Relaxed structures: TaMoS4

In TaMoS4, one S atom in 16 (next to 3 Mo) was replaced by P, Cl or As. All runs used one cell of 24 atoms, in which the atoms and the lattice relaxed.

P substituting for S (next to 3 Mo) in TaMoS4 (P-6m2), 1 in 16, relaxed in PBE+D3(BJ) (VASP):
{"group": "P3m1", "cell": {"a": 6.474, "c": 11.854}, "sites": [["Mo", "1b", "1/3", "2/3", 0.4979], ["Mo", "3d", 0.3344, 0.1672, 0.4984], ["P", "1a", 0, 0, 0.3692], ["S", "1a", 0, 0, 0.6269], ["S", "1b", "1/3", "2/3", 0.1353], ["S", "1b", "1/3", "2/3", 0.8687], ["S", "3d", 0.003, 0.5015, 0.6277], ["S", "3d", 0.3306, 0.1653, 0.1357], ["S", "3d", 0.334, 0.167, 0.8673], ["S", "3d", 0.5001, 0.0003, 0.3699], ["Ta", "1a", 0, 0, 0.9995], ["Ta", "3d", 0.5007, 0.0014, 0.0019]]}

Cl substituting for S (next to 3 Mo) in TaMoS4 (P-6m2), 1 in 16, relaxed in PBE+D3(BJ) (VASP):
{"group": "P3m1", "cell": {"a": 6.456, "c": 11.889}, "sites": [["Cl", "1a", 0, 0, 0.3644], ["Mo", "1b", "1/3", "2/3", 0.5018], ["Mo", "3d", 0.3374, 0.1687, 0.4999], ["S", "1a", 0, 0, 0.6273], ["S", "1b", "1/3", "2/3", 0.1345], ["S", "1b", "1/3", "2/3", 0.8656], ["S", "3d", 0.001, 0.5005, 0.3711], ["S", "3d", 0.3336, 0.1668, 0.8667], ["S", "3d", 0.3341, 0.1671, 0.1336], ["S", "3d", 0.5019, 0.0039, 0.6309], ["Ta", "1a", 0, 0, 0.0002], ["Ta", "3d", 0.0015, 0.5008, 0]]}

As substituting for S (next to 3 Mo) in TaMoS4 (P-6m2), 1 in 16, relaxed in PBE+D3(BJ) (VASP):
{"group": "P3m1", "cell": {"a": 6.481, "c": 11.875}, "sites": [["As", "1a", 0, 0, 0.3566], ["Mo", "1b", "1/3", "2/3", 0.5001], ["Mo", "3d", 0.337, 0.1685, 0.5005], ["S", "1a", 0, 0, 0.6257], ["S", "1b", "1/3", "2/3", 0.1351], ["S", "1b", "1/3", "2/3", 0.8683], ["S", "3d", 0.0024, 0.5012, 0.6294], ["S", "3d", 0.3304, 0.1652, 0.1346], ["S", "3d", 0.3345, 0.1673, 0.8671], ["S", "3d", 0.5002, 0.0003, 0.3721], ["Ta", "1a", 0, 0, 0.9985], ["Ta", "3d", 0.5002, 0.0004, 0.0016]]}
